Relaxed structures: La2NiAlO6

In La2NiAlO6, the spins of the Ni atoms were started parallel, alternating in sign from one plane of Ni to the next, or absent. Indices refer to the conventional cell of the ordered crystal (R-3). On the hexagonal axes of the simpler crystal in which Al and Ni aren't told apart, (0001) is of the type {0001} and (10-10) is of the type {10-10}. The atoms, the lattice and the sizes of the moments relaxed in each state.

La2NiAlO6 (R-3), spins ferromagnetic, relaxed in r2SCAN:
{"group": "R-3", "cell": {"a": 5.419, "c": 13.13}, "sites": [["Al", "3b", 0, 0, 0.5], ["La", "6c", 0, 0, 0.2497], ["Ni", "3a", 0, 0, 0], ["O", "18f", 0.0045, 0.4601, 0.2487]]}

La2NiAlO6 (R-3), spins ferromagnetic, relaxed in PBEsol:
{"group": "R-3", "cell": {"a": 5.396, "c": 13.026}, "sites": [["Al", "3b", 0, 0, 0.5], ["La", "6c", 0, 0, 0.2495], ["Ni", "3a", 0, 0, 0], ["O", "18f", 0.0035, 0.4561, 0.249]]}

La2NiAlO6 (R-3), spins alternating (0001) planes, relaxed in r2SCAN:
{"group": "R-3", "cell": {"a": 5.411, "c": 13.157}, "sites": [["Al", "3b", 0, 0, 0.5], ["La", "6c", 0, 0, 0.2501], ["Ni", "3a", 0, 0, 0], ["O", "18f", 0.0055, 0.4624, 0.2493]]}

La2NiAlO6 (R-3), spins alternating (0001) planes, relaxed in PBEsol:
{"group": "R-3", "cell": {"a": 5.388, "c": 13.047}, "sites": [["Al", "3b", 0, 0, 0.5], ["La", "6c", 0, 0, 0.2499], ["Ni", "3a", 0, 0, 0], ["O", "18f", 0.0041, 0.4591, 0.2494]]}

La2NiAlO6 (started in R-3), spins alternating (10-10) planes, relaxed in r2SCAN:
{"group": "P-1", "cell": {"a": 5.434, "b": 5.451, "c": 7.543, "alpha": 89.55, "beta": 89.02, "gamma": 87.8}, "sites": [["Al", "1b", 0, 0, 0.5], ["Al", "1e", 0.5, 0.5, 0], ["La", "2i", 0.0018, 0.5011, 0.7509], ["La", "2i", 0.498, 0.9988, 0.7492], ["Ni", "1a", 0, 0, 0], ["Ni", "1h", 0.5, 0.5, 0.5], ["O", "2i", 0.001, 0.0502, 0.7512], ["O", "2i", 0.2186, 0.2534, 0.4745], ["O", "2i", 0.2288, 0.7327, 0.9741], ["O", "2i", 0.2711, 0.7673, 0.5258], ["O", "2i", 0.2815, 0.2467, 0.0255], ["O", "2i", 0.4991, 0.4496, 0.7488]]}

La2NiAlO6 (started in R-3), spins alternating (10-10) planes, relaxed in PBEsol:
{"group": "P-1", "cell": {"a": 5.286, "b": 5.329, "c": 5.362, "alpha": 119.41, "beta": 118.64, "gamma": 90.06}, "sites": [["Al", "1e", 0.5, 0.5, 0], ["La", "2i", 0.2521, 0.7525, 0.5037], ["Ni", "1a", 0, 0, 0], ["O", "2i", 0.1941, 0.2517, 0.9473], ["O", "2i", 0.2736, 0.3037, 0.5241], ["O", "2i", 0.2949, 0.7991, 0.0329]]}

La2NiAlO6 (started in R-3), spins alternating (10-11) planes, relaxed in r2SCAN:
{"group": "P-1", "cell": {"a": 5.321, "b": 5.356, "c": 5.389, "alpha": 119.17, "beta": 118.82, "gamma": 90.13}, "sites": [["Al", "1e", 0.5, 0.5, 0], ["La", "2i", 0.2521, 0.7534, 0.5032], ["Ni", "1a", 0, 0, 0], ["O", "2i", 0.1996, 0.2432, 0.9457], ["O", "2i", 0.2712, 0.3098, 0.5282], ["O", "2i", 0.293, 0.796, 0.0431]]}

La2NiAlO6 (started in R-3), spins alternating (10-11) planes, relaxed in PBEsol:
{"group": "P-1", "cell": {"a": 5.287, "b": 5.362, "c": 9.283, "alpha": 89.1, "beta": 73.88, "gamma": 61.23}, "sites": [["Al", "2i", 0.4999, 0.2502, 0.75], ["La", "2i", 0.2508, 0.3739, 0.1243], ["La", "2i", 0.2508, 0.874, 0.6244], ["Ni", "1a", 0, 0, 0], ["Ni", "1g", 0, 0.5, 0.5], ["O", "2i", 0.1977, 0.6694, 0.3702], ["O", "2i", 0.1979, 0.1698, 0.8701], ["O", "2i", 0.2625, 0.1271, 0.3495], ["O", "2i", 0.2632, 0.6273, 0.8495], ["O", "2i", 0.3001, 0.8611, 0.0987], ["O", "2i", 0.3005, 0.3611, 0.5985]]}

La2NiAlO6 (R-3), no spin, relaxed in r2SCAN:
{"group": "R-3", "cell": {"a": 5.406, "c": 13.136}, "sites": [["Al", "3b", 0, 0, 0.5], ["La", "6c", 0, 0, 0.2497], ["Ni", "3a", 0, 0, 0], ["O", "18f", 0.0037, 0.4648, 0.249]]}

La2NiAlO6 (R-3), no spin, relaxed in PBEsol:
{"group": "R-3", "cell": {"a": 5.385, "c": 13.043}, "sites": [["Al", "3b", 0, 0, 0.5], ["La", "6c", 0, 0, 0.2496], ["Ni", "3a", 0, 0, 0], ["O", "18f", 0.003, 0.461, 0.2492]]}
